Relaxed structures: Ba3W2O9

In Ba3W2O9, one Ba atom in 6 was replaced by Na, Sc or Rb. All runs used one cell of 28 atoms, in which the atoms and the lattice relaxed.

Na substituting for Ba in Ba3W2O9 (R-3c), 1 in 6, spin-polarized, relaxed in HSE06 (doubtful: the result may have an error that comes from the set-up or the analysis):
28
Lattice="5.0679 3.0691 4.8455 -5.0679 3.0691 4.8455 0 -5.7666 4.616" pbc="T T T"
W 0.007 0.106 2.111
O 0.733 1.371 3.527
O 0.733 -1.185 3.627
O -1.463 0.093 3.577
W 0.007 0.08 5.043
O -0.783 1.539 5.744
O 1.622 0.115 5.837
O -0.809 -4.291 5.884
Ba 1.779 -2.79 5.885
O -0.809 -1.29 5.886
Ba -3.425 0.299 5.882
Ba 1.643 2.956 6.117
O -3.446 3.14 6.162
O 4.285 1.715 6.255
O -4.164 -1.434 7.856
Ba -1.621 -2.751 8.205
O 3.453 -2.69 8.227
O -1.615 0.178 8.388
Ba 3.447 0.239 8.41
O 0.863 1.667 8.403
Na -2.201 3.162 8.422
O 0.863 4.657 8.442
O 0.904 -1.078 8.759
W -0.07 0.402 9.227
O 1.563 0.279 10.73
O -0.712 1.503 10.652
O -0.712 -0.945 10.808
W -0.07 0.155 12.234

Na substituting for Ba in Ba3W2O9 (R-3c), 1 in 6, spin-polarized, relaxed in PBEsol:
28
Lattice="5.0169 2.9757 4.6882 -5.0169 2.9757 4.6882 0 -5.7439 4.5624" pbc="T T T"
W 0.022 0.056 2.006
O 0.722 -1.222 3.506
O -1.453 0.052 3.485
O 0.722 1.326 3.464
W 0.022 0.048 4.963
O -0.831 -1.349 5.745
O 1.654 0.048 5.731
O -0.788 1.494 5.672
O -0.831 -4.291 5.787
Ba 1.766 -2.82 5.766
Ba -3.389 0.102 5.768
O -3.362 3.031 5.927
Ba 1.628 2.977 5.889
O 4.229 1.585 5.985
O -4.227 -1.402 7.93
O 3.37 -2.803 8.029
Ba -1.639 -2.762 8.061
O -1.647 0.139 8.191
Ba 3.378 0.097 8.159
O 0.915 1.546 8.165
Na -1.996 3.028 8.173
O 0.915 4.509 8.18
O 0.789 -1.263 8.29
W -0.018 0.234 8.966
O -0.707 1.409 10.421
O -0.707 -1.098 10.488
O 1.48 0.156 10.454
W -0.018 0.078 11.943

Na substituting for Ba in Ba3W2O9 (R-3c), 1 in 6, spin-polarized, relaxed in r2SCAN (doubtful: the result may have an error that comes from the set-up or the analysis):
28
Lattice="5.0571 2.9733 4.6992 -5.0571 2.9733 4.6992 0 -5.8569 4.6478" pbc="T T T"
W 0.022 0.062 2.046
O 0.753 -1.266 3.525
O -1.458 0.022 3.512
O 0.753 1.311 3.498
W 0.022 -0.017 4.977
O -0.778 1.426 5.715
Ba 1.721 -2.906 5.835
O -0.799 -1.414 5.79
O 1.649 -0.005 5.771
Ba -3.374 0.145 5.83
O -0.799 -4.398 5.881
Ba 1.683 2.873 5.892
O 4.279 1.592 6.007
O -3.408 3.023 5.951
O -4.163 -1.604 7.839
Ba -1.639 -2.911 8.204
O 3.419 -2.872 8.167
O -1.638 0.034 8.203
Ba 3.419 0.072 8.166
O 0.855 1.536 8.232
Na -2.142 2.996 8.211
O 0.855 4.456 8.189
O 0.894 -1.235 8.531
W -0.079 0.258 9.042
O 1.52 0.067 10.535
O -0.744 1.313 10.488
O -0.744 -1.178 10.581
W -0.079 -0.123 12.027

Sc substituting for Ba in Ba3W2O9 (R-3c), 1 in 6, spin-polarized, relaxed in HSE06 (doubtful: the result may have an error that comes from the set-up or the analysis):
28
Lattice="5.1031 3.0763 4.9699 -5.1031 3.0763 4.9699 0 -5.535 4.5804" pbc="T T T"
W -0.056 0.143 2.141
O 0.78 1.433 3.524
O 3.528 2.156 3.537
O -1.346 0.154 3.63
Sc 2.53 0.154 3.63
O 0.78 -1.124 3.736
W -0.056 0.166 5.119
O 1.771 0.262 5.614
O -0.939 -4.129 5.789
Ba 1.887 -2.613 5.92
O -0.698 1.69 5.86
Ba -3.544 0.309 6.001
O -0.939 -1.097 6.051
Ba 1.559 3.076 6.229
O 4.405 1.696 6.37
O -3.333 3.123 6.616
Ba -1.62 -2.521 8.258
O -4.482 -1.362 8.329
O 0.621 -0.788 8.481
O 1.152 4.609 8.456
Ba 3.483 0.371 8.552
O -1.575 1.229 8.693
O 1.152 1.853 8.744
W 0.015 0.632 9.415
O -0.71 -0.757 10.69
O 1.431 0.463 10.89
O -0.71 1.684 11.09
W 0.015 0.294 12.365

Sc substituting for Ba in Ba3W2O9 (R-3c), 1 in 6, spin-polarized, relaxed in PBEsol (doubtful: the result may have an error that comes from the set-up or the analysis):
28
Lattice="5.0501 2.9449 4.7317 -5.0501 2.9449 4.7317 0 -5.5958 4.5451" pbc="T T T"
W -0.044 0.086 2.019
O 0.784 1.353 3.443
O 3.443 2.134 3.433
O -1.364 0.073 3.502
O 0.784 -1.206 3.561
W -0.044 0.061 4.986
O 1.771 0.122 5.491
O -0.922 -4.192 5.689
O -0.728 1.563 5.722
Ba 1.819 -2.724 5.775
O -0.922 -1.257 5.861
Ba -3.453 0.134 5.881
Ba 1.597 2.958 5.855
O 4.322 1.529 6.014
O -3.279 2.97 6.245
Ba -1.648 -2.683 8.097
O -4.374 -1.473 8.145
O 0.676 -1.031 8.136
O 1.12 4.375 8.115
Ba 3.402 0.179 8.184
Sc -2.483 3.018 8.234
O -1.607 0.958 8.303
O 1.12 1.661 8.353
W 0.01 0.412 9.044
O -0.723 -1.016 10.32
O 1.457 0.22 10.506
O -0.723 1.456 10.693
W 0.01 0.029 11.969

Sc substituting for Ba in Ba3W2O9 (R-3c), 1 in 6, spin-polarized, relaxed in r2SCAN (doubtful: the result may have an error that comes from the set-up or the analysis):
28
Lattice="5.0888 2.9764 4.7819 -5.0888 2.9764 4.7819 0 -5.6348 4.5802" pbc="T T T"
W -0.044 0.095 2.046
O -1.354 0.08 3.536
O 0.794 1.361 3.476
O 0.794 -1.202 3.596
W -0.044 0.064 5.026
O 1.785 0.13 5.527
O -0.925 -4.227 5.745
Ba 1.814 -2.738 5.826
O -0.718 1.563 5.782
O -0.925 -1.248 5.907
Ba -3.468 0.158 5.939
Ba 1.62 2.977 5.915
O 4.37 1.573 6.072
O -3.304 3.005 6.327
O 3.477 -3.458 8.032
Ba -1.658 -2.683 8.182
O -4.422 -1.502 8.211
O 0.667 -0.997 8.223
O 1.111 4.429 8.183
Ba 3.431 0.184 8.252
Sc -2.521 3.056 8.318
O -1.612 0.959 8.402
O 1.111 1.683 8.453
W 0.007 0.436 9.137
O -0.721 -0.995 10.418
O 1.448 0.239 10.608
O -0.721 1.472 10.798
W 0.007 0.041 12.079

Rb substituting for Ba in Ba3W2O9 (R-3c), 1 in 6, spin-polarized, relaxed in HSE06:
28
Lattice="5.1343 3.0639 4.8871 -5.1343 3.0639 4.8871 0 -5.8147 4.6965" pbc="T T T"
W 0.024 0.147 2.117
O 0.617 1.311 3.546
O -1.654 0.078 3.618
O 0.617 -1.155 3.69
W 0.024 0.009 5.119
O -0.96 1.452 5.615
O -0.863 -1.323 5.925
Ba -3.538 0.13 5.887
O -0.863 -4.335 6.007
Ba 2.01 -2.829 5.966
O 1.543 0.139 6.007
O -3.592 3.081 6.115
Ba 1.597 3.09 6.236
O 4.174 1.768 6.507
O -4.281 -1.329 8.129
Ba -1.635 -2.659 8.227
O 3.572 -2.697 8.204
O 0.918 1.553 8.525
Rb -1.739 3.142 8.505
O 0.918 4.731 8.485
O -1.563 0.103 8.615
Ba 3.499 0.064 8.592
O 0.853 -1.265 8.69
W 0.067 0.218 9.376
O -0.668 1.489 10.781
O -0.668 -1.019 10.925
O 1.527 0.235 10.853
W 0.067 0.252 12.33

Rb substituting for Ba in Ba3W2O9 (R-3c), 1 in 6, spin-polarized, relaxed in PBEsol:
28
Lattice="5.0751 2.9792 4.7035 -5.0751 2.9792 4.7035 0 -5.7849 4.5998" pbc="T T T"
W -0.013 0.052 2.014
O 0.654 -1.22 3.522
O -1.53 0.043 3.502
O 0.654 1.307 3.482
W -0.013 0.035 4.989
O -0.842 1.485 5.681
Ba 1.829 -2.849 5.802
O -0.886 -1.363 5.751
O 1.584 0.025 5.811
Ba -3.441 0.084 5.752
O -0.886 -4.335 5.853
O -3.491 3.041 5.896
O 4.234 1.581 6.026
Ba 1.634 2.982 5.955
O 3.461 -2.755 8.043
O -4.244 -1.367 7.987
Ba -1.658 -2.8 8.072
Ba 3.417 0.081 8.234
O 0.916 1.483 8.23
Rb -1.714 3.023 8.205
O 0.916 4.562 8.181
O 0.831 -1.352 8.32
O -1.614 0.036 8.264
W 0.024 0.121 9.022
O -0.68 -1.121 10.542
O 1.513 0.13 10.505
O -0.68 1.381 10.468
W 0.024 0.14 11.988

Rb substituting for Ba in Ba3W2O9 (R-3c), 1 in 6, spin-polarized, relaxed in r2SCAN:
28
Lattice="5.1078 2.9408 4.6853 -5.1078 2.9408 4.6853 0 -5.9538 4.7361" pbc="T T T"
W 0.044 0.137 2.043
O -1.587 -0.018 3.527
O 0.681 1.241 3.491
O 0.681 -1.277 3.562
W 0.044 -0.173 5.01
O -0.954 1.277 5.533
O -0.834 -1.52 5.806
O -3.531 2.936 5.843
Ba 1.9 -2.995 5.895
Ba -3.463 -0.04 5.884
O 1.577 -0.032 5.896
Ba 1.645 2.945 5.855
O -0.834 -4.47 5.983
O 4.154 1.628 6.206
O -4.276 -1.57 8.1
O 0.897 4.492 8.13
O 3.508 -2.952 8.152
Ba -1.684 -2.925 8.208
Rb -1.68 2.923 8.212
O -1.6 -0.097 8.323
Ba 3.424 -0.125 8.266
O 0.897 1.354 8.294
O 0.832 -1.479 8.375
W 0.034 -0.005 9.102
O -0.708 -1.322 10.605
O 1.505 -0.054 10.58
O -0.708 1.213 10.555
W 0.034 -0.104 12.058
